Computed properties of TiTaRuAl2 (I4mm)

This crystal was modelled from TiWRuAl2 (I4mm; itself made from Ru2Al3 by substitution) by replacing W by Ta.

How was it computed?
r2SCAN: meta-GGA DFT (VASP), gave the structure
PBEsol: plane-wave DFT (Quantum ESPRESSO), relaxed for itself
PET-OMat-S: machine-learned potential, relaxed for itself
MS2: meta-GGA DFT (VASP), relaxed for itself

Computing times, on virtual CPUs of a shared Intel Xeon server
Method | k-points | One run
r2SCAN (VASP) | 11×11×11 | not given
PBEsol (Quantum ESPRESSO) | 11×11×11 | 1.8 min on 6 CPUs
MS2 (VASP) | 11×11×11 | not given
PET-OMat-S | n/a | under 1 s on 1 CPU
One run is the wall time to compute the 5-atom cell from scratch, at fixed geometry with those k-points, plus any analysis of its bands, orbitals and charges, which differs between methods.

The density of states is a broadened average over interpolated bands, and can be 20% or more from the value at the Fermi level itself.

Where are the atoms?
The crystal is tetragonal (I4mm). Its primitive cell in fractional coordinates:
a, b, c = 3.09, 3.09, 8.363 Å; α, β, γ = 100.65°, 79.35°, 90°
Al 0.8094 0.1906 0.3812
Al 0.2108 0.7892 0.5785
Ti 0.9856 0.0144 0.0289
Ru 0.3916 0.6084 0.2168
Ta 0.6027 0.3973 0.7946

What does the calculation predict?
Property | Method and value
Formation energy (eV/atom) | r2SCAN gives −0.447, PBEsol gives −0.375, PET-OMat-S gives −0.384, MS2 gives −0.410
Volume per atom (Å³) | r2SCAN gives 15.42, PBEsol gives 15.21, PET-OMat-S gives 15.68, MS2 gives 15.34
Bulk modulus (GPa) | PET-OMat-S gives 152
Density of states at E_F (states/eV per atom) | r2SCAN gives 0.61, PBEsol gives 0.68, MS2 gives 0.67

It has no band gap in r2SCAN, and the states at the Fermi level are mainly Ta d and Ti d.

What is known of its stability?
At 0 K, PET-OMat-S finds it unstable, with imaginary vibration in a supercell of 80 atoms (down to 37i cm⁻¹).